Relaxed structures: HfVS2Te2

In a sheet of HfVS2Te2, a fraction x of the Te atoms was replaced by Se. Every composition used one cell of 12 atoms with 4 of these sites, and the atoms and the in-plane lattice relaxed.

A sheet of HfVS2Te2, spin-polarized, relaxed in r2SCAN (VASP):
12
Lattice="0 -7.2121 0 6.3027 3.606 0 0 0 16.8918" pbc="T T F"
Te 4.258 -3.606 6.539
Te 4.258 0 6.539
S 0.999 -5.409 7.159
S 0.999 -1.803 7.159
V 0 -3.606 8.446
Hf 3.151 -1.803 8.446
V 0 0 8.446
Hf 3.151 1.803 8.446
S 5.304 -1.803 9.733
S 5.304 1.803 9.733
Te 2.045 -3.606 10.353
Te 2.045 0 10.353

A sheet of HfVS2Te2, spin-polarized, relaxed in PBEsol (GPAW):
12
Lattice="0 -6.9197 0 6.1205 3.4598 0 0 0 16.8918" pbc="T T F"
Te 4.181 -3.46 6.505
Te 4.181 0 6.505
S 0.951 -5.19 7.104
S 0.951 -1.73 7.104
V 0 -3.46 8.446
Hf 3.06 -1.73 8.446
V 0 0 8.446
Hf 3.06 1.73 8.446
S 5.169 -1.73 9.788
S 5.169 1.73 9.788
Te 1.94 -3.46 10.386
Te 1.94 0 10.386

A sheet of Hf2V2S4Te3Se, spin-polarized, relaxed in r2SCAN (VASP):
12
Lattice="0 -7.165 0 6.262 3.5825 0 0 0 16.8532" pbc="T T F"
Te 4.244 -3.582 6.478
Se 4.216 0 6.784
S 0.982 -5.365 7.119
S 0.982 -1.8 7.119
V 0.001 -3.582 8.386
V 6.246 -3.582 8.447
Hf 3.167 -1.773 8.353
Hf 3.167 1.773 8.353
S 5.264 -1.81 9.725
S 5.264 1.81 9.725
Te 2.01 -3.582 10.307
Te 2.032 0 10.321

A sheet of Hf2V2S4Te3Se, spin-polarized, relaxed in PBEsol (GPAW):
12
Lattice="0 -6.9196 0 6.0855 3.4598 0 0 0 16.8532" pbc="T T F"
Te 4.16 -3.46 6.452
Se 4.137 0 6.748
S 0.936 -5.174 7.069
S 0.936 -1.746 7.069
V 6.067 -3.46 8.422
Hf 3.071 -1.717 8.368
V 6.074 0 8.396
Hf 3.071 1.717 8.368
S 5.14 -1.748 9.775
S 5.14 1.748 9.775
Te 1.919 -3.46 10.336
Te 1.949 0 10.341

A sheet of HfVS2TeSe, spin-polarized, relaxed in r2SCAN (VASP):
12
Lattice="0 -7.1532 0 6.1908 3.5766 0 0 0 16.8242" pbc="T T F"
Te 4.191 -3.577 6.486
Se 4.174 0 6.808
S 0.964 -5.372 7.089
S 0.964 -1.781 7.089
V 0 -3.577 8.412
Hf 3.095 -1.788 8.412
V 0 0 8.412
Hf 3.095 1.788 8.412
S 5.227 -1.796 9.736
S 5.227 1.796 9.736
Se 2.017 -3.577 10.016
Te 2 0 10.338

A sheet of HfVS2TeSe, spin-polarized, relaxed in PBEsol (GPAW):
12
Lattice="0 -6.9223 0 6.0385 3.4611 0 0 0 16.8242" pbc="T T F"
Te 4.113 -3.461 6.469
Se 4.11 0 6.766
S 0.923 -5.192 7.046
S 0.923 -1.73 7.046
V 0 -3.461 8.412
Hf 3.019 -1.731 8.412
V 0 0 8.412
Hf 3.019 1.731 8.412
S 5.116 -1.731 9.778
S 5.116 1.731 9.778
Se 1.929 -3.461 10.058
Te 1.925 0 10.355

A sheet of Hf2V2S4TeSe3, spin-polarized, relaxed in r2SCAN (VASP):
12
Lattice="0 -7.1208 0 6.1562 3.5604 0 0 0 16.7952" pbc="T T F"
Se 4.156 0 6.732
Se 4.167 -3.56 6.756
S 0.945 -5.325 7.057
S 0.945 -1.796 7.057
V 0.023 -3.56 8.341
Hf 3.108 -1.76 8.324
Hf 3.108 1.76 8.324
V 6.142 -3.56 8.45
S 5.187 -1.793 9.728
S 5.187 1.793 9.728
Se 2.009 0 9.988
Te 1.96 -3.56 10.287

A sheet of Hf2V2S4TeSe3, spin-polarized, relaxed in PBEsol (GPAW):
12
Lattice="0 -6.9031 0 6.0183 3.4516 0 0 0 16.7952" pbc="T T F"
Se 4.108 -3.452 6.718
Se 4.083 0 6.703
S 0.91 -5.159 7.019
S 0.91 -1.744 7.019
Hf 3.036 -1.709 8.337
Hf 3.036 1.709 8.337
V 0.008 -3.452 8.362
V 6.009 -3.452 8.414
S 5.09 -1.746 9.765
S 5.09 1.746 9.765
Se 1.935 0 10.026
Te 1.893 -3.452 10.307

A sheet of HfVS2Se2, spin-polarized, relaxed in r2SCAN (VASP):
12
Lattice="0 -7.0781 0 6.1117 3.539 0 0 0 16.7663" pbc="T T F"
Se 4.132 -3.539 6.756
Se 4.132 0 6.756
S 0.937 -5.309 7.033
S 0.937 -1.77 7.033
V 0 -3.539 8.383
Hf 3.056 -1.77 8.383
V 0 0 8.383
Hf 3.056 1.77 8.383
S 5.174 -1.77 9.733
S 5.174 1.77 9.733
Se 1.98 -3.539 10.011
Se 1.98 0 10.011

A sheet of HfVS2Se2, spin-polarized, relaxed in PBEsol (GPAW):
12
Lattice="0 -6.8845 0 5.9915 3.4423 0 0 0 16.7663" pbc="T T F"
Se 4.077 -3.442 6.725
Se 4.077 0 6.725
S 0.907 -5.163 7.001
S 0.907 -1.721 7.001
V 0 -3.442 8.383
Hf 2.996 -1.721 8.383
V 0 0 8.383
Hf 2.996 1.721 8.383
S 5.084 -1.721 9.766
S 5.084 1.721 9.766
Se 1.915 -3.442 10.041
Se 1.915 0 10.041
